Orthorhombic CuZn3Sn2 from first principles

The starting structure is that of CuGa2 (P4/mmm), with half of the Cu replaced by Zn and Ga replaced by equal parts of Zn and Sn in one ordered arrangement.

How was it computed?
GPAW relaxed the cell in PBEsol, with GPAW's PBE PAW data sets, plane waves to 550 eV, Gaussian smearing of 0.1 eV. A copy was also relaxed with the machine-learned potential SevenNet-0.

Computing times, on virtual CPUs of a shared server
Method | k-points | One run
PBEsol (GPAW) | 12×6×6 | 2 min on 6 CPUs
SevenNet-0 | n/a | under 1 s on 1 CPU
One run is the wall time to compute the 6-atom cell from scratch, at fixed geometry with those k-points, plus any analysis of its bands, orbitals and charges, which differs between methods.

A machine-learned potential finds that this structure, once disturbed, distorts and gains at least 12 meV per atom. The density of states is a broadened average over interpolated bands, and can be 20% or more from the value at the Fermi level itself. The k-mesh alone can make changes of about 3% in the density of states, so its trend here is hardly resolved.

What does the calculation predict?
Property | Method and value
Formation energy (eV/atom) | PBEsol gives 0.100, SevenNet-0 gives 0.042
Volume per atom (Å³) | PBEsol gives 18.64, SevenNet-0 gives 19.48
Density of states at E_F (states/eV per atom) | PBEsol gives 0.32
Highest phonon at Γ (cm⁻¹) | SevenNet-0 gives 203

It has no band gap in PBEsol.

What is known of its stability?
At 0 K, local-orbital LDA in the program SIESTA finds it unstable against strain. In PBEsol it is unstable against its elements.

Where are the atoms?
data_CuZn3Sn2
_symmetry_space_group_name_H-M 'Pmm2'
_symmetry_Int_Tables_number 25
_cell_length_a 2.902
_cell_length_b 6.255
_cell_length_c 6.16
_cell_angle_alpha 90
_cell_angle_beta 90
_cell_angle_gamma 90
loop_
_atom_site_label
_atom_site_fract_x
_atom_site_fract_y
_atom_site_fract_z
Cu1 0 0 0.4504
Zn1 0 0 0.056
Zn2 0.5 0.3022 0.2576
Sn1 0.5 0.2625 0.7392